Relaxed structures: Ge2Si5C

In Ge2Si5C, one Si atom in 30 (site 4 of 5) was replaced by B or Sn. All runs used one cell of 48 atoms, in which the atoms and the lattice relaxed.

Ge2Si5C (Cm), relaxed in r2SCAN:
{"group": "Cm", "cell": {"a": 9.259, "b": 3.671, "c": 8.895, "beta": 90.02}, "sites": [["C", "2a", 0.0038, 0, 0.1807], ["Ge", "2a", 0.3242, 0, 0.4781], ["Ge", "2a", 0.3275, 0.5, 0.0346], ["Si", "2a", 0.0017, 0, 0.8293], ["Si", "2a", 0.0024, 0.5, 0.6741], ["Si", "2a", 0.0032, 0.5, 0.2854], ["Si", "2a", 0.1631, 0, 0.038], ["Si", "2a", 0.1741, 0.5, 0.4797]]}

Ge2Si5C (Cm), relaxed in PBEsol:
{"group": "Cm", "cell": {"a": 9.26, "b": 3.663, "c": 8.864, "beta": 90.09}, "sites": [["C", "2a", 0.0036, 0, 0.1815], ["Ge", "2a", 0.3246, 0, 0.4767], ["Ge", "2a", 0.3279, 0.5, 0.0362], ["Si", "2a", 0.0018, 0, 0.8302], ["Si", "2a", 0.0025, 0.5, 0.6736], ["Si", "2a", 0.0033, 0.5, 0.2833], ["Si", "2a", 0.1627, 0, 0.0398], ["Si", "2a", 0.1736, 0.5, 0.4788]]}

Ge2Si5C (Cm), relaxed in HSE06:
{"group": "Cm", "cell": {"a": 9.263, "b": 3.664, "c": 8.894, "beta": 90.02}, "sites": [["C", "2a", 0.0036, 0, 0.1803], ["Ge", "2a", 0.3243, 0, 0.4781], ["Ge", "2a", 0.3281, 0.5, 0.0353], ["Si", "2a", 0.002, 0, 0.8296], ["Si", "2a", 0.0024, 0.5, 0.6739], ["Si", "2a", 0.0031, 0.5, 0.2849], ["Si", "2a", 0.1629, 0, 0.0384], ["Si", "2a", 0.1736, 0.5, 0.4794]]}

Ge2Si5C (Cm), relaxed in HSE03:
{"group": "Cm", "cell": {"a": 9.272, "b": 3.667, "c": 8.901, "beta": 90.03}, "sites": [["C", "2a", 0.0037, 0, 0.1804], ["Ge", "2a", 0.3243, 0, 0.478], ["Ge", "2a", 0.3281, 0.5, 0.0353], ["Si", "2a", 0.002, 0, 0.8296], ["Si", "2a", 0.0025, 0.5, 0.674], ["Si", "2a", 0.0032, 0.5, 0.2848], ["Si", "2a", 0.1628, 0, 0.0385], ["Si", "2a", 0.1735, 0.5, 0.4794]]}

B substituting for Si (site 4 of 5) in Ge2Si5C (Cm), 1 in 30, relaxed in r2SCAN:
48
Lattice="-9.218 0 0.0054 0 10.9059 0 -4.6042 5.453 -8.8848" pbc="T T T"
Si -12.334 5.453 -8.559
Ge -6.174 5.453 -8.598
Ge -6.194 9.074 -8.566
Ge -10.792 10.906 -8.555
Ge -6.194 12.738 -8.566
Ge -10.77 7.24 -8.525
Si -7.74 7.235 -8.503
Si -12.319 9.075 -8.531
Si -7.721 10.906 -8.527
Si -12.319 12.737 -8.531
Ge -10.77 14.572 -8.525
Si -7.74 14.577 -8.503
C -4.57 5.453 -7.289
C -4.569 9.089 -7.271
C -9.18 10.906 -7.262
C -4.569 12.723 -7.271
C -9.174 7.118 -7.211
C -9.174 14.694 -7.211
B -9.169 5.453 -6.349
Si -4.579 7.268 -6.344
Si -9.184 9.019 -6.332
Si -4.576 10.906 -6.343
Si -9.184 12.793 -6.332
Si -4.579 14.544 -6.344
Ge -10.692 5.453 -4.827
Si -7.77 5.453 -4.809
Ge -6.256 3.697 -4.65
Ge -6.256 7.209 -4.65
Si -2.979 3.694 -4.635
Si -2.979 7.211 -4.635
Ge -10.846 9.071 -4.628
Si -7.6 9.072 -4.613
Ge -6.219 10.906 -4.621
Si -3.008 10.906 -4.608
Ge -10.846 12.741 -4.628
Si -7.6 12.74 -4.613
Si -9.194 1.829 -2.899
Si -4.589 3.665 -2.917
Si -9.198 5.453 -2.93
Si -4.589 7.241 -2.917
Si -9.194 9.077 -2.899
Si -4.585 10.906 -2.867
Si -4.594 1.845 -1.497
Si -9.2 3.648 -1.507
Si -4.594 5.453 -1.491
Si -9.2 7.258 -1.507
Si -4.594 9.061 -1.497
Si -9.199 10.906 -1.523

B substituting for Si (site 4 of 5) in Ge2Si5C (Cm), 1 in 30, relaxed in PBEsol:
48
Lattice="-9.2292 0 0.0088 0 10.8656 0 -4.6065 5.4328 -8.8485" pbc="T T T"
Ge -6.169 5.433 -8.569
Si -12.354 5.433 -8.526
Ge -10.776 7.206 -8.473
Si -7.749 7.199 -8.451
Si -12.331 9.036 -8.472
Ge -6.199 9.037 -8.509
Ge -10.802 10.866 -8.498
Si -7.728 10.866 -8.469
Si -12.331 12.695 -8.472
Ge -6.199 12.694 -8.509
Ge -10.776 14.526 -8.473
Si -7.749 14.532 -8.451
C -4.575 5.433 -7.265
C -9.184 7.045 -7.168
C -4.575 9.053 -7.229
C -9.191 10.866 -7.218
C -4.575 12.678 -7.229
C -9.184 14.686 -7.168
B -9.178 5.433 -6.353
Si -4.582 7.236 -6.333
Si -9.192 8.971 -6.321
Si -4.579 10.866 -6.327
Si -9.192 12.76 -6.321
Si -4.582 14.495 -6.333
Ge -10.685 5.433 -4.819
Si -7.795 5.433 -4.804
Ge -6.258 3.696 -4.639
Si -2.985 3.695 -4.623
Ge -6.258 7.17 -4.639
Si -2.985 7.17 -4.623
Ge -10.861 9.03 -4.622
Si -7.606 9.032 -4.605
Ge -6.222 10.866 -4.606
Si -3.014 10.866 -4.593
Ge -10.861 12.701 -4.622
Si -7.606 12.699 -4.605
Si -9.205 1.832 -2.899
Si -4.593 3.658 -2.91
Si -9.204 5.433 -2.91
Si -4.593 7.208 -2.91
Si -9.205 9.034 -2.899
Si -4.588 10.866 -2.851
Si -4.597 1.847 -1.481
Si -9.21 3.631 -1.483
Si -4.599 5.433 -1.468
Si -9.21 7.234 -1.483
Si -4.597 9.018 -1.481
Si -9.209 10.866 -1.53

B substituting for Si (site 4 of 5) in Ge2Si5C (Cm), 1 in 30, relaxed in HSE06:
48
Lattice="-9.2309 0 0.0053 0 10.8782 0 -4.6107 5.4391 -8.8809" pbc="T T T"
Si -12.356 5.439 -8.554
Ge -6.175 5.439 -8.591
Ge -6.196 9.051 -8.555
Ge -6.196 12.706 -8.555
Ge -10.778 7.22 -8.515
Si -7.755 7.215 -8.495
Si -12.34 9.051 -8.523
Ge -10.801 10.878 -8.544
Si -7.735 10.878 -8.517
Si -12.34 12.705 -8.523
Ge -10.778 14.536 -8.515
Si -7.755 14.541 -8.495
C -4.579 5.439 -7.29
C -4.578 9.065 -7.27
C -9.194 10.878 -7.259
C -4.578 12.691 -7.27
C -9.189 7.096 -7.21
C -9.189 14.66 -7.21
B -9.183 5.439 -6.356
Si -4.586 7.249 -6.346
Si -9.197 8.996 -6.333
Si -4.584 10.878 -6.344
Si -9.197 12.76 -6.333
Si -4.586 14.507 -6.346
Ge -10.704 5.439 -4.831
Si -7.787 5.439 -4.814
Ge -6.263 3.691 -4.648
Si -2.988 3.688 -4.636
Ge -6.263 7.188 -4.648
Si -2.988 7.19 -4.636
Ge -10.861 9.047 -4.626
Si -7.615 9.048 -4.613
Ge -6.226 10.878 -4.618
Si -3.017 10.878 -4.608
Ge -10.861 12.709 -4.626
Si -7.615 12.709 -4.613
Si -9.206 1.826 -2.9
Si -4.595 3.657 -2.918
Si -9.21 5.439 -2.933
Si -4.595 7.221 -2.918
Si -9.206 9.052 -2.9
Si -4.59 10.878 -2.867
Si -4.598 1.842 -1.493
Si -9.211 3.639 -1.502
Si -4.598 5.439 -1.485
Si -9.211 7.239 -1.502
Si -4.598 9.036 -1.493
Si -9.21 10.878 -1.522

B substituting for Si (site 4 of 5) in Ge2Si5C (Cm), 1 in 30, relaxed in HSE03:
48
Lattice="-9.2405 0 0.0055 0 10.8866 0 -4.6153 5.4433 -8.8867" pbc="T T T"
Si -12.37 5.443 -8.56
Ge -6.181 5.443 -8.597
Ge -6.203 9.057 -8.56
Ge -6.203 12.716 -8.56
Ge -10.79 7.225 -8.52
Si -7.763 7.22 -8.5
Si -12.353 9.058 -8.527
Ge -10.812 10.887 -8.549
Si -7.744 10.887 -8.522
Si -12.353 12.715 -8.527
Ge -10.79 14.548 -8.52
Si -7.763 14.553 -8.5
C -4.583 5.443 -7.295
C -4.582 9.072 -7.274
C -9.203 10.887 -7.263
C -4.582 12.701 -7.274
C -9.198 7.098 -7.214
C -9.198 14.676 -7.214
B -9.192 5.443 -6.361
Si -4.591 7.255 -6.351
Si -4.591 14.518 -6.351
Si -9.207 9.002 -6.337
Si -4.588 10.887 -6.348
Si -9.207 12.771 -6.337
Ge -10.714 5.443 -4.834
Si -7.796 5.443 -4.818
Ge -6.27 3.694 -4.652
Ge -6.27 7.193 -4.652
Si -2.992 3.691 -4.639
Si -2.992 7.195 -4.639
Ge -10.873 9.053 -4.629
Si -7.623 9.054 -4.617
Ge -6.233 10.887 -4.621
Si -3.02 10.887 -4.611
Ge -10.873 12.72 -4.629
Si -7.623 12.719 -4.617
Si -9.215 1.828 -2.902
Si -4.599 3.66 -2.92
Si -9.218 5.443 -2.934
Si -4.599 7.226 -2.92
Si -9.215 9.059 -2.902
Si -4.594 10.887 -2.868
Si -4.603 1.844 -1.494
Si -9.22 3.642 -1.503
Si -4.602 5.443 -1.486
Si -9.22 7.245 -1.503
Si -4.603 9.043 -1.494
Si -9.219 10.887 -1.524

Sn substituting for Si (site 4 of 5) in Ge2Si5C (Cm), 1 in 30, relaxed in r2SCAN:
48
Lattice="-9.2718 0 0.0027 0 11.0933 0 -4.6336 5.5467 -8.9458" pbc="T T T"
Ge -10.878 7.444 -8.667
Ge -6.216 9.256 -8.666
Ge -6.216 12.93 -8.666
Ge -10.878 14.743 -8.667
Si -12.373 5.547 -8.555
Ge -6.26 5.547 -8.588
Si -7.753 7.451 -8.64
Si -12.409 9.257 -8.631
Ge -10.867 11.093 -8.648
Si -7.757 11.093 -8.62
Si -12.409 12.93 -8.631
Si -7.753 14.736 -8.64
C -9.237 7.656 -7.432
C -9.237 14.53 -7.432
C -4.597 5.547 -7.299
C -4.599 9.243 -7.344
C -9.23 11.093 -7.333
C -4.599 12.944 -7.344
Sn -9.245 5.547 -6.391
Si -4.603 7.398 -6.379
Si -9.238 9.322 -6.416
Si -4.604 11.093 -6.404
Si -9.238 12.864 -6.416
Si -4.603 14.789 -6.379
Ge -10.88 9.261 -4.668
Si -7.676 9.263 -4.652
Ge -6.266 11.093 -4.68
Si -3.017 11.093 -4.667
Ge -10.88 12.925 -4.668
Si -7.676 12.924 -4.652
Ge -6.25 3.653 -4.638
Si -3.036 3.651 -4.625
Ge -6.25 7.441 -4.638
Si -3.036 7.443 -4.625
Ge -11.02 5.547 -4.515
Si -7.539 5.547 -4.505
Si -9.248 1.83 -2.894
Si -4.611 3.663 -2.886
Si -9.25 5.547 -2.903
Si -4.611 7.43 -2.886
Si -9.248 9.264 -2.894
Si -4.612 11.093 -2.949
Si -4.622 1.811 -1.538
Si -9.254 3.701 -1.541
Si -4.618 5.547 -1.541
Si -9.254 7.392 -1.541
Si -4.622 9.282 -1.538
Si -9.255 11.093 -1.478

Sn substituting for Si (site 4 of 5) in Ge2Si5C (Cm), 1 in 30, relaxed in PBEsol:
48
Lattice="-9.2566 0 0.0077 0 11.0828 0 -4.6212 5.5414 -8.9171" pbc="T T T"
Ge -10.856 7.439 -8.622
Si -7.737 7.445 -8.598
Ge -6.197 9.25 -8.629
Si -12.388 9.252 -8.588
Ge -10.841 11.083 -8.607
Si -7.743 11.083 -8.58
Si -12.388 12.914 -8.588
Ge -6.197 12.916 -8.629
Ge -10.856 14.727 -8.622
Si -7.737 14.721 -8.598
Si -12.347 5.541 -8.495
Ge -6.243 5.541 -8.535
C -9.22 7.661 -7.404
C -9.22 14.505 -7.404
C -4.587 5.541 -7.26
C -4.59 9.235 -7.316
C -9.214 11.083 -7.304
C -4.59 12.931 -7.316
Sn -9.226 5.541 -6.388
Si -4.591 7.395 -6.383
Si -9.218 9.321 -6.401
Si -4.591 11.083 -6.412
Si -9.218 12.845 -6.401
Si -4.591 14.77 -6.383
Ge -10.853 9.256 -4.651
Ge -6.247 11.083 -4.68
Si -3.016 11.083 -4.665
Ge -10.853 12.91 -4.651
Ge -6.233 3.644 -4.636
Si -3.035 3.639 -4.621
Ge -6.233 7.439 -4.636
Si -3.035 7.444 -4.621
Si -7.667 9.258 -4.635
Si -7.667 12.908 -4.635
Ge -11.007 5.541 -4.508
Si -7.522 5.541 -4.494
Si -9.229 1.822 -2.872
Si -4.601 3.656 -2.875
Si -9.235 5.541 -2.901
Si -4.601 7.427 -2.875
Si -9.229 9.26 -2.872
Si -4.601 11.083 -2.945
Si -4.615 1.802 -1.524
Si -9.237 3.701 -1.531
Si -4.608 5.541 -1.534
Si -9.237 7.381 -1.531
Si -4.615 9.28 -1.524
Si -9.235 11.083 -1.448

Sn substituting for Si (site 4 of 5) in Ge2Si5C (Cm), 1 in 30, relaxed in HSE06:
48
Lattice="-9.2754 0 0.0024 0 11.0718 0 -4.6357 5.5359 -8.9457" pbc="T T T"
Ge -10.877 7.428 -8.663
Ge -6.214 9.238 -8.66
Ge -6.214 12.905 -8.66
Ge -10.877 14.715 -8.663
Si -12.38 5.536 -8.554
Ge -6.254 5.536 -8.585
Si -7.757 7.433 -8.637
Si -12.415 9.239 -8.627
Ge -10.866 11.072 -8.642
Si -7.763 11.072 -8.617
Si -12.415 12.905 -8.627
Si -7.757 14.71 -8.637
C -9.243 7.628 -7.432
C -9.243 14.515 -7.432
C -4.601 5.536 -7.304
C -4.603 9.225 -7.346
C -9.237 11.072 -7.336
C -4.603 12.919 -7.346
Sn -9.251 5.536 -6.396
Si -4.607 7.384 -6.383
Si -9.243 9.301 -6.419
Si -4.607 11.072 -6.408
Si -9.243 12.843 -6.419
Si -4.607 14.76 -6.383
Ge -10.884 9.243 -4.668
Si -7.684 9.244 -4.655
Ge -6.268 11.072 -4.68
Si -3.023 11.072 -4.67
Ge -10.884 12.901 -4.668
Si -7.684 12.899 -4.655
Ge -6.252 3.646 -4.638
Si -3.042 3.645 -4.628
Ge -6.252 7.426 -4.638
Si -3.042 7.427 -4.628
Ge -11.02 5.536 -4.517
Si -7.552 5.536 -4.511
Si -4.612 11.072 -2.951
Si -9.252 1.827 -2.896
Si -4.613 3.656 -2.888
Si -9.253 5.536 -2.902
Si -4.613 7.415 -2.888
Si -9.252 9.245 -2.896
Si -4.621 1.808 -1.536
Si -9.255 3.693 -1.538
Si -4.618 5.536 -1.539
Si -9.255 7.378 -1.538
Si -4.621 9.264 -1.536
Si -9.255 11.072 -1.478

Sn substituting for Si (site 4 of 5) in Ge2Si5C (Cm), 1 in 30, relaxed in HSE03:
48
Lattice="-9.2842 0 0.0027 0 11.0828 0 -4.6397 5.5414 -8.952" pbc="T T T"
Ge -10.888 7.437 -8.669
Ge -6.22 9.248 -8.666
Ge -6.22 12.918 -8.666
Ge -10.888 14.729 -8.669
Si -12.391 5.541 -8.558
Ge -6.261 5.541 -8.589
Si -7.765 7.442 -8.642
Si -12.428 9.248 -8.633
Ge -10.876 11.083 -8.648
Si -7.771 11.083 -8.622
Si -12.428 12.917 -8.633
Si -7.765 14.724 -8.642
C -9.251 7.64 -7.438
C -4.606 9.234 -7.352
C -4.606 12.932 -7.352
C -9.251 14.525 -7.438
C -4.604 5.541 -7.308
C -9.245 11.083 -7.341
Sn -9.259 5.541 -6.4
Si -4.61 7.391 -6.388
Si -9.251 9.312 -6.424
Si -4.611 11.083 -6.413
Si -9.251 12.854 -6.424
Si -4.61 14.774 -6.388
Ge -10.893 9.252 -4.671
Si -7.692 9.254 -4.658
Ge -6.274 11.083 -4.683
Si -3.026 11.083 -4.674
Ge -10.893 12.913 -4.671
Si -7.692 12.912 -4.658
Ge -6.258 3.649 -4.642
Si -3.045 3.647 -4.631
Ge -6.258 7.434 -4.642
Si -3.045 7.435 -4.631
Ge -11.032 5.541 -4.519
Si -7.558 5.541 -4.513
Si -4.616 11.083 -2.952
Si -9.259 1.828 -2.897
Si -4.617 3.66 -2.89
Si -9.261 5.541 -2.904
Si -4.617 7.423 -2.89
Si -9.259 9.255 -2.897
Si -4.625 1.81 -1.537
Si -9.264 3.697 -1.539
Si -4.621 5.541 -1.54
Si -9.264 7.386 -1.539
Si -4.625 9.273 -1.537
Si -9.264 11.083 -1.477
